Relaxed structures: Ni3Sb

In Ni3Sb, every Ni atom was replaced by Cu, Rh or Au. Each began in the structure of Ni3Sb, and the atoms and the lattice relaxed within its symmetry.

Ni3Sb (I4/mmm), relaxed in vdW-DF-cx (VASP):
{"group": "I4/mmm", "cell": {"a": 3.731, "c": 7.228}, "sites": [["Ni", "2a", 0, 0, 0], ["Ni", "4d", 0, 0.5, 0.25], ["Sb", "2b", 0, 0, 0.5]]}

Ni3Sb (I4/mmm), relaxed in r2SCAN+rVV10 (our DFT code):
{"group": "I4/mmm", "cell": {"a": 3.717, "c": 7.191}, "sites": [["Ni", "2a", 0, 0, 0], ["Ni", "4d", 0, 0.5, 0.25], ["Sb", "2b", 0, 0, 0.5]]}

Ni3Sb (I4/mmm), relaxed in MS-PBEl (VASP):
{"group": "I4/mmm", "cell": {"a": 3.714, "c": 7.257}, "sites": [["Ni", "2a", 0, 0, 0], ["Ni", "4d", 0, 0.5, 0.25], ["Sb", "2b", 0, 0, 0.5]]}

Cu3Sb (I4/mmm), relaxed in r2SCAN (our DFT code):
{"group": "I4/mmm", "cell": {"a": 3.863, "c": 7.757}, "sites": [["Cu", "2a", 0, 0, 0], ["Cu", "4d", 0, 0.5, 0.25], ["Sb", "2b", 0, 0, 0.5]]}

Cu3Sb (I4/mmm), relaxed in PBEsol (our DFT code):
{"group": "I4/mmm", "cell": {"a": 3.83, "c": 7.74}, "sites": [["Cu", "2a", 0, 0, 0], ["Cu", "4d", 0, 0.5, 0.25], ["Sb", "2b", 0, 0, 0.5]]}

Cu3Sb (I4/mmm), relaxed in vdW-DF-cx (VASP):
{"group": "I4/mmm", "cell": {"a": 3.858, "c": 7.772}, "sites": [["Cu", "2a", 0, 0, 0], ["Cu", "4d", 0, 0.5, 0.25], ["Sb", "2b", 0, 0, 0.5]]}

Cu3Sb (I4/mmm), relaxed in r2SCAN+rVV10 (our DFT code):
{"group": "I4/mmm", "cell": {"a": 3.843, "c": 7.725}, "sites": [["Cu", "2a", 0, 0, 0], ["Cu", "4d", 0, 0.5, 0.25], ["Sb", "2b", 0, 0, 0.5]]}

Cu3Sb (I4/mmm), relaxed in MS-PBEl (VASP):
{"group": "I4/mmm", "cell": {"a": 3.838, "c": 7.751}, "sites": [["Cu", "2a", 0, 0, 0], ["Cu", "4d", 0, 0.5, 0.25], ["Sb", "2b", 0, 0, 0.5]]}

Cu3Sb (I4/mmm), relaxed in HSE06 (our DFT code):
{"group": "I4/mmm", "cell": {"a": 3.92, "c": 7.766}, "sites": [["Cu", "2a", 0, 0, 0], ["Cu", "4d", 0, 0.5, 0.25], ["Sb", "2b", 0, 0, 0.5]]}

Rh3Sb (I4/mmm), relaxed in PBEsol (our DFT code):
{"group": "I4/mmm", "cell": {"a": 3.976, "c": 7.542}, "sites": [["Rh", "2a", 0, 0, 0], ["Rh", "4d", 0, 0.5, 0.25], ["Sb", "2b", 0, 0, 0.5]]}

Rh3Sb (I4/mmm), relaxed in vdW-DF-cx (VASP):
{"group": "I4/mmm", "cell": {"a": 3.988, "c": 7.556}, "sites": [["Rh", "2a", 0, 0, 0], ["Rh", "4d", 0, 0.5, 0.25], ["Sb", "2b", 0, 0, 0.5]]}

Rh3Sb (I4/mmm), relaxed in r2SCAN+rVV10 (our DFT code):
{"group": "I4/mmm", "cell": {"a": 3.988, "c": 7.54}, "sites": [["Rh", "2a", 0, 0, 0], ["Rh", "4d", 0, 0.5, 0.25], ["Sb", "2b", 0, 0, 0.5]]}

Rh3Sb (I4/mmm), relaxed in MS-PBEl (VASP):
{"group": "I4/mmm", "cell": {"a": 3.988, "c": 7.566}, "sites": [["Rh", "2a", 0, 0, 0], ["Rh", "4d", 0, 0.5, 0.25], ["Sb", "2b", 0, 0, 0.5]]}

Rh3Sb (I4/mmm), relaxed in HSE06 (our DFT code):
{"group": "I4/mmm", "cell": {"a": 3.985, "c": 7.504}, "sites": [["Rh", "2a", 0, 0, 0], ["Rh", "4d", 0, 0.5, 0.25], ["Sb", "2b", 0, 0, 0.5]]}

Au3Sb (I4/mmm), relaxed in r2SCAN (our DFT code):
{"group": "I4/mmm", "cell": {"a": 4.222, "c": 8.722}, "sites": [["Au", "2a", 0, 0, 0], ["Au", "4d", 0, 0.5, 0.25], ["Sb", "2b", 0, 0, 0.5]]}

Au3Sb (I4/mmm), relaxed in PBEsol (our DFT code):
{"group": "I4/mmm", "cell": {"a": 4.19, "c": 8.578}, "sites": [["Au", "2a", 0, 0, 0], ["Au", "4d", 0, 0.5, 0.25], ["Sb", "2b", 0, 0, 0.5]]}

Au3Sb (I4/mmm), relaxed in vdW-DF-cx (VASP):
{"group": "I4/mmm", "cell": {"a": 4.203, "c": 8.608}, "sites": [["Au", "2a", 0, 0, 0], ["Au", "4d", 0, 0.5, 0.25], ["Sb", "2b", 0, 0, 0.5]]}

Au3Sb (I4/mmm), relaxed in r2SCAN+rVV10 (our DFT code):
{"group": "I4/mmm", "cell": {"a": 4.199, "c": 8.656}, "sites": [["Au", "2a", 0, 0, 0], ["Au", "4d", 0, 0.5, 0.25], ["Sb", "2b", 0, 0, 0.5]]}

Au3Sb (I4/mmm), relaxed in MS-PBEl (VASP):
{"group": "I4/mmm", "cell": {"a": 4.193, "c": 8.583}, "sites": [["Au", "2a", 0, 0, 0], ["Au", "4d", 0, 0.5, 0.25], ["Sb", "2b", 0, 0, 0.5]]}

Au3Sb (I4/mmm), relaxed in HSE06 (our DFT code):
{"group": "I4/mmm", "cell": {"a": 4.229, "c": 8.663}, "sites": [["Au", "2a", 0, 0, 0], ["Au", "4d", 0, 0.5, 0.25], ["Sb", "2b", 0, 0, 0.5]]}

Cu3Sb (I4/mmm), held on the lattice of Ni3Sb, relaxed in r2SCAN (our DFT code):
{"group": "I4/mmm", "cell": {"a": 3.732, "c": 7.215}, "sites": [["Cu", "2a", 0, 0, 0], ["Cu", "4d", 0, 0.5, 0.25], ["Sb", "2b", 0, 0, 0.5]]}

Cu3Sb (I4/mmm), held on the lattice of Ni3Sb, relaxed in PBEsol (our DFT code):
{"group": "I4/mmm", "cell": {"a": 3.71, "c": 7.221}, "sites": [["Cu", "2a", 0, 0, 0], ["Cu", "4d", 0, 0.5, 0.25], ["Sb", "2b", 0, 0, 0.5]]}

Cu3Sb (I4/mmm), held on the lattice of Ni3Sb, relaxed in vdW-DF-cx (VASP):
{"group": "I4/mmm", "cell": {"a": 3.731, "c": 7.228}, "sites": [["Cu", "2a", 0, 0, 0], ["Cu", "4d", 0, 0.5, 0.25], ["Sb", "2b", 0, 0, 0.5]]}

Cu3Sb (I4/mmm), held on the lattice of Ni3Sb, relaxed in r2SCAN+rVV10 (our DFT code):
{"group": "I4/mmm", "cell": {"a": 3.718, "c": 7.191}, "sites": [["Cu", "2a", 0, 0, 0], ["Cu", "4d", 0, 0.5, 0.25], ["Sb", "2b", 0, 0, 0.5]]}

Cu3Sb (I4/mmm), held on the lattice of Ni3Sb, relaxed in MS-PBEl (VASP):
{"group": "I4/mmm", "cell": {"a": 3.714, "c": 7.258}, "sites": [["Cu", "2a", 0, 0, 0], ["Cu", "4d", 0, 0.5, 0.25], ["Sb", "2b", 0, 0, 0.5]]}

Cu3Sb (I4/mmm), held on the lattice of Ni3Sb, relaxed in HSE06 (our DFT code):
{"group": "I4/mmm", "cell": {"a": 3.801, "c": 6.908}, "sites": [["Cu", "2a", 0, 0, 0], ["Cu", "4d", 0, 0.5, 0.25], ["Sb", "2b", 0, 0, 0.5]]}
